Relaxed structures: Y2Sc2CSb2

One point defect at a time was put into Y2Sc2CSb2: C vacancy; Y vacancy; Sb-on-Y antisite. The perfect cell has 35 atoms. Its lattice was held, and the atoms relaxed.

Y2Sc2CSb2 (I4/mmm), relaxed in PBEsol:
{"group": "I4/mmm", "cell": {"a": 4.44, "c": 15.504}, "sites": [["C", "2a", 0, 0, 0], ["Sb", "4e", 0, 0, 0.3626], ["Sc", "4c", 0, 0.5, 0], ["Y", "4e", 0, 0, 0.1613]]}

A neutral C vacancy in Y2Sc2CSb2 (I4/mmm), 35-atom cell, relaxed in r2SCAN:
{"group": "I4/m", "cell": {"a": 10.042, "c": 15.687}, "sites": [["C", "8h", 0.1017, 0.3011, 0.5], ["Sb", "4e", 0, 0, 0.3657], ["Sb", "16i", 0.0985, 0.2959, 0.1369], ["Sc", "4c", 0, 0.5, 0], ["Sc", "8h", 0.0996, 0.7987, 0], ["Sc", "8h", 0.0997, 0.7986, 0.5], ["Y", "4e", 0, 0, 0.1714], ["Y", "16i", 0.099, 0.2991, 0.3389]]}

A neutral C vacancy in Y2Sc2CSb2 (I4/mmm), 35-atom cell, relaxed in PBEsol:
{"group": "I4/m", "cell": {"a": 9.927, "c": 15.504}, "sites": [["C", "8h", 0.1022, 0.3012, 0.5], ["Sb", "4e", 0, 0, 0.3664], ["Sb", "16i", 0.0988, 0.296, 0.1364], ["Sc", "4c", 0, 0.5, 0], ["Sc", "8h", 0.0997, 0.799, 0], ["Sc", "8h", 0.0997, 0.7984, 0.5], ["Y", "4e", 0, 0, 0.1717], ["Y", "16i", 0.099, 0.2994, 0.3383]]}

A neutral Y vacancy in Y2Sc2CSb2 (I4/mmm), 35-atom cell, relaxed in r2SCAN:
{"group": "I4", "cell": {"a": 10.042, "c": 15.687}, "sites": [["C", "2a", 0, 0, 0.587], ["C", "8c", 0.102, 0.3003, 0.0991], ["Sb", "2a", 0, 0, 0.2369], ["Sb", "2a", 0, 0, 0.9633], ["Sb", "8c", 0.0999, 0.3009, 0.4617], ["Sb", "8c", 0.1002, 0.3017, 0.7374], ["Sc", "4b", 0, 0.5, 0.1007], ["Sc", "8c", 0.0985, 0.8044, 0.606], ["Sc", "8c", 0.0996, 0.7986, 0.0985], ["Y", "2a", 0, 0, 0.438], ["Y", "8c", 0.0997, 0.2983, 0.2598], ["Y", "8c", 0.1021, 0.3014, 0.9406]]}

A neutral Y vacancy in Y2Sc2CSb2 (I4/mmm), 35-atom cell, relaxed in PBEsol:
{"group": "I4", "cell": {"a": 9.927, "c": 15.504}, "sites": [["C", "2a", 0, 0, 0.587], ["C", "8c", 0.1018, 0.3003, 0.0992], ["Sb", "2a", 0, 0, 0.2361], ["Sb", "2a", 0, 0, 0.9623], ["Sb", "8c", 0.0999, 0.3003, 0.4626], ["Sb", "8c", 0.1001, 0.301, 0.7373], ["Sc", "4b", 0, 0.5, 0.1008], ["Sc", "8c", 0.0988, 0.804, 0.6057], ["Sc", "8c", 0.0995, 0.7988, 0.0985], ["Y", "2a", 0, 0, 0.4368], ["Y", "8c", 0.0995, 0.2982, 0.2606], ["Y", "8c", 0.1021, 0.302, 0.9399]]}

A neutral Sb-on-Y antisite in Y2Sc2CSb2 (I4/mmm), 35-atom cell, relaxed in r2SCAN:
{"group": "I4", "cell": {"a": 10.042, "c": 15.687}, "sites": [["C", "2a", 0, 0, 0.59], ["C", "8c", 0.1014, 0.2989, 0.0987], ["Sb", "2a", 0, 0, 0.2379], ["Sb", "2a", 0, 0, 0.7317], ["Sb", "2a", 0, 0, 0.9643], ["Sb", "8c", 0.1002, 0.3011, 0.4624], ["Sb", "8c", 0.1029, 0.3122, 0.7377], ["Sc", "4b", 0, 0.5, 0.103], ["Sc", "8c", 0.0984, 0.7988, 0.1003], ["Sc", "8c", 0.1017, 0.7999, 0.6048], ["Y", "2a", 0, 0, 0.4409], ["Y", "8c", 0.1024, 0.3018, 0.9422], ["Y", "8c", 0.1035, 0.2941, 0.2611]]}

A neutral Sb-on-Y antisite in Y2Sc2CSb2 (I4/mmm), 35-atom cell, relaxed in PBEsol:
{"group": "I4", "cell": {"a": 9.927, "c": 15.504}, "sites": [["C", "2a", 0, 0, 0.5936], ["C", "8c", 0.1007, 0.2993, 0.0988], ["Sb", "2a", 0, 0, 0.2374], ["Sb", "2a", 0, 0, 0.7394], ["Sb", "2a", 0, 0, 0.9645], ["Sb", "8c", 0.1001, 0.3003, 0.4629], ["Sb", "8c", 0.1019, 0.3095, 0.737], ["Sc", "4b", 0, 0.5, 0.1016], ["Sc", "8c", 0.099, 0.7991, 0.0999], ["Sc", "8c", 0.1014, 0.7995, 0.6042], ["Y", "2a", 0, 0, 0.4402], ["Y", "8c", 0.1019, 0.3018, 0.941], ["Y", "8c", 0.1023, 0.2948, 0.2617]]}
